Relaxed structures: SnTe

In SnTe, a fraction x of the Sn atoms was replaced by Ba. Every composition used one cell of 8 atoms with 4 of these sites, and the atoms and the lattice relaxed.

SnTe (Fm-3m), relaxed in PBEsol (Quantum ESPRESSO):
{"group": "Fm-3m", "cell": {"a": 6.267}, "sites": [["Sn", "4a", 0, 0, 0], ["Te", "4b", 0, 0, 0.5]]}

BaSn3Te4 (Pm-3m), unstable to distortion according to a learned potential, relaxed in LDA (VASP):
{"group": "Pm-3m", "cell": {"a": 6.441}, "sites": [["Ba", "1a", 0, 0, 0], ["Sn", "3c", 0, 0.5, 0.5], ["Te", "1b", 0.5, 0.5, 0.5], ["Te", "3d", 0, 0, 0.5]]}

BaSn3Te4 (Pm-3m), unstable to distortion according to a learned potential, relaxed in r2SCAN (VASP):
{"group": "Pm-3m", "cell": {"a": 6.585}, "sites": [["Ba", "1a", 0, 0, 0], ["Sn", "3c", 0, 0.5, 0.5], ["Te", "1b", 0.5, 0.5, 0.5], ["Te", "3d", 0, 0, 0.5]]}

BaSnTe2 (P4/mmm), relaxed in PBEsol (Quantum ESPRESSO):
{"group": "P4/mmm", "cell": {"a": 4.709, "c": 6.689}, "sites": [["Ba", "1a", 0, 0, 0], ["Sn", "1d", 0.5, 0.5, 0.5], ["Te", "1b", 0, 0, 0.5], ["Te", "1c", 0.5, 0.5, 0]]}

BaSnTe2 (P4/mmm), relaxed in LDA (VASP):
{"group": "P4/mmm", "cell": {"a": 4.668, "c": 6.632}, "sites": [["Ba", "1a", 0, 0, 0], ["Sn", "1d", 0.5, 0.5, 0.5], ["Te", "1b", 0, 0, 0.5], ["Te", "1c", 0.5, 0.5, 0]]}

BaSnTe2 (P4/mmm), relaxed in r2SCAN (VASP):
{"group": "P4/mmm", "cell": {"a": 4.783, "c": 6.789}, "sites": [["Ba", "1a", 0, 0, 0], ["Sn", "1d", 0.5, 0.5, 0.5], ["Te", "1b", 0, 0, 0.5], ["Te", "1c", 0.5, 0.5, 0]]}

Ba3SnTe4 (Pm-3m), unstable to distortion according to a learned potential, relaxed in LDA (VASP):
{"group": "Pm-3m", "cell": {"a": 6.755}, "sites": [["Ba", "3d", 0, 0, 0.5], ["Sn", "1b", 0.5, 0.5, 0.5], ["Te", "1a", 0, 0, 0], ["Te", "3c", 0, 0.5, 0.5]]}

Ba3SnTe4 (Pm-3m), unstable to distortion according to a learned potential, relaxed in r2SCAN (VASP):
{"group": "Pm-3m", "cell": {"a": 6.93}, "sites": [["Ba", "3d", 0, 0, 0.5], ["Sn", "1b", 0.5, 0.5, 0.5], ["Te", "1a", 0, 0, 0], ["Te", "3c", 0, 0.5, 0.5]]}
